Relaxed structures: MgZnO2

In MgZnO2, every O atom was replaced by Se or Te. Each began in the structure of MgZnO2, and the atoms and the lattice relaxed within its symmetry.

MgZnO2 (P3m1), relaxed in optB88-vdW (SIESTA):
{"group": "P3m1", "cell": {"a": 3.303, "c": 20.708}, "sites": [["Mg", "1a", 0, 0, 0.2522], ["Mg", "1a", 0, 0, 0.5018], ["Mg", "1a", 0, 0, 0.7515], ["Mg", "1b", "1/3", "2/3", 0.1267], ["O", "1a", 0, 0, 0.1552], ["O", "1a", 0, 0, 0.4047], ["O", "1a", 0, 0, 0.6544], ["O", "1a", 0, 0, 0.9036], ["O", "1b", "1/3", "2/3", 0.0296], ["O", "1b", "1/3", "2/3", 0.2784], ["O", "1b", "1/3", "2/3", 0.5282], ["O", "1b", "1/3", "2/3", 0.778], ["Zn", "1a", 0, 0, 0.0004], ["Zn", "1b", "1/3", "2/3", 0.3751], ["Zn", "1b", "1/3", "2/3", 0.6249], ["Zn", "1b", "1/3", "2/3", 0.8748]]}

MgZnSe2 (P3m1), relaxed in LDA (VASP):
{"group": "P3m1", "cell": {"a": 4.04, "c": 26.636}, "sites": [["Mg", "1a", 0, 0, 0.2505], ["Mg", "1a", 0, 0, 0.5005], ["Mg", "1a", 0, 0, 0.7504], ["Mg", "1b", "1/3", "2/3", 0.1201], ["Se", "1a", 0, 0, 0.155], ["Se", "1a", 0, 0, 0.4044], ["Se", "1a", 0, 0, 0.6544], ["Se", "1a", 0, 0, 0.9041], ["Se", "1b", "1/3", "2/3", 0.0241], ["Se", "1b", "1/3", "2/3", 0.2848], ["Se", "1b", "1/3", "2/3", 0.5347], ["Se", "1b", "1/3", "2/3", 0.7848], ["Zn", "1a", 0, 0, 0.9952], ["Zn", "1b", "1/3", "2/3", 0.3755], ["Zn", "1b", "1/3", "2/3", 0.6254], ["Zn", "1b", "1/3", "2/3", 0.8756]]}

MgZnSe2 (P3m1), relaxed in optB88-vdW (SIESTA):
{"group": "P3m1", "cell": {"a": 4.14, "c": 27.031}, "sites": [["Mg", "1a", 0, 0, 0.2504], ["Mg", "1a", 0, 0, 0.5005], ["Mg", "1a", 0, 0, 0.7504], ["Mg", "1b", "1/3", "2/3", 0.1205], ["Se", "1a", 0, 0, 0.1543], ["Se", "1a", 0, 0, 0.4044], ["Se", "1a", 0, 0, 0.6544], ["Se", "1a", 0, 0, 0.9043], ["Se", "1b", "1/3", "2/3", 0.0244], ["Se", "1b", "1/3", "2/3", 0.284], ["Se", "1b", "1/3", "2/3", 0.5339], ["Se", "1b", "1/3", "2/3", 0.7839], ["Zn", "1a", 0, 0, 0.9965], ["Zn", "1b", "1/3", "2/3", 0.3759], ["Zn", "1b", "1/3", "2/3", 0.6258], ["Zn", "1b", "1/3", "2/3", 0.8758]]}

MgZnTe2 (P3m1), relaxed in LDA (VASP):
{"group": "P3m1", "cell": {"a": 4.353, "c": 28.966}, "sites": [["Mg", "1a", 0, 0, 0.25], ["Mg", "1a", 0, 0, 0.5], ["Mg", "1a", 0, 0, 0.7501], ["Mg", "1b", "1/3", "2/3", 0.1188], ["Te", "1a", 0, 0, 0.1549], ["Te", "1a", 0, 0, 0.4043], ["Te", "1a", 0, 0, 0.6544], ["Te", "1a", 0, 0, 0.9042], ["Te", "1b", "1/3", "2/3", 0.0231], ["Te", "1b", "1/3", "2/3", 0.2858], ["Te", "1b", "1/3", "2/3", 0.5358], ["Te", "1b", "1/3", "2/3", 0.7859], ["Zn", "1a", 0, 0, 0.9945], ["Zn", "1b", "1/3", "2/3", 0.3757], ["Zn", "1b", "1/3", "2/3", 0.6258], ["Zn", "1b", "1/3", "2/3", 0.876]]}
